Relaxed structures: FeNi2

Films of FeNi2 with (110) faces were cut to different thicknesses. Each has the bulk's composition, and bare surfaces. Indices refer to the conventional cell of the ordered crystal (Pmmm). On the cubic axes of the simpler crystal in which Fe and Ni aren't told apart, (110) is of the type {111}. The in-plane lattice was held at the bulk's, and all atoms relaxed.

The (110) surface of FeNi2 (Pmmm), 4.0 Å film, spin-polarized, relaxed in PBEsol (VASP):
12
Lattice="7.4084 0 0 0 4.2827 0 0 0 15.0137" pbc="T T F"
Ni 3.704 0.711 6.523
Fe 1.28 0.761 6.532
Fe 6.129 0.761 6.532
Ni 0 2.916 6.547
Ni 2.482 2.892 6.549
Ni 4.926 2.892 6.549
Ni 0 1.411 8.467
Ni 2.482 1.435 8.464
Ni 4.926 1.435 8.464
Fe 1.28 3.565 8.482
Ni 3.704 3.616 8.491
Fe 6.129 3.565 8.482

The (110) surface of FeNi2 (Pmmm), 6.0 Å film, spin-polarized, relaxed in PBEsol (VASP):
18
Lattice="7.4084 0 0 0 4.2827 0 0 0 17.0275" pbc="T T F"
Ni 3.704 0.728 6.539
Fe 1.277 0.763 6.511
Fe 6.131 0.763 6.511
Ni 0 2.903 6.538
Ni 2.486 2.897 6.546
Ni 4.923 2.897 6.546
Ni 0 1.457 8.514
Ni 2.464 1.457 8.514
Ni 4.945 1.457 8.514
Fe 1.259 3.598 8.514
Ni 3.704 3.598 8.514
Fe 6.15 3.598 8.514
Ni 0 0.01 10.49
Ni 2.486 0.017 10.482
Ni 4.923 0.017 10.482
Fe 1.277 2.151 10.517
Ni 3.704 2.186 10.488
Fe 6.131 2.151 10.517

The (110) surface of FeNi2 (Pmmm), 8.1 Å film, spin-polarized, relaxed in PBEsol (VASP):
24
Lattice="7.4084 0 0 0 4.2827 0 0 0 19.0412" pbc="T T F"
Ni 3.704 0.728 6.543
Fe 1.278 0.773 6.499
Fe 6.131 0.773 6.499
Ni 0 2.909 6.538
Ni 2.483 2.901 6.552
Ni 4.925 2.901 6.552
Ni 0 1.438 8.497
Ni 2.467 1.444 8.512
Ni 4.942 1.444 8.512
Fe 1.258 3.589 8.507
Ni 3.704 3.595 8.522
Fe 6.15 3.589 8.507
Ni 0 0.063 10.544
Ni 2.467 0.057 10.53
Ni 4.942 0.057 10.53
Fe 1.258 2.194 10.535
Ni 3.704 2.188 10.519
Fe 6.15 2.194 10.535
Fe 1.278 0.728 12.543
Fe 6.131 0.728 12.543
Ni 3.704 0.773 12.498
Ni 0 2.875 12.503
Ni 2.483 2.883 12.489
Ni 4.925 2.883 12.489
